Relaxed structures: NaBr

In NaBr, every Na atom was replaced by Li or K. Each began in the structure of NaBr, and the atoms and the lattice relaxed within its symmetry.

LiBr (Fm-3m), relaxed in rSCAN (GPAW):
{"group": "Fm-3m", "cell": {"a": 5.487}, "sites": [["Br", "4b", 0, 0, 0.5], ["Li", "4a", 0, 0, 0]]}

KBr (Fm-3m), relaxed in PBEsol (Quantum ESPRESSO):
{"group": "Fm-3m", "cell": {"a": 6.527}, "sites": [["Br", "4b", 0, 0, 0.5], ["K", "4a", 0, 0, 0]]}

KBr (Fm-3m), relaxed in rSCAN (GPAW):
{"group": "Fm-3m", "cell": {"a": 6.579}, "sites": [["Br", "4b", 0, 0, 0.5], ["K", "4a", 0, 0, 0]]}
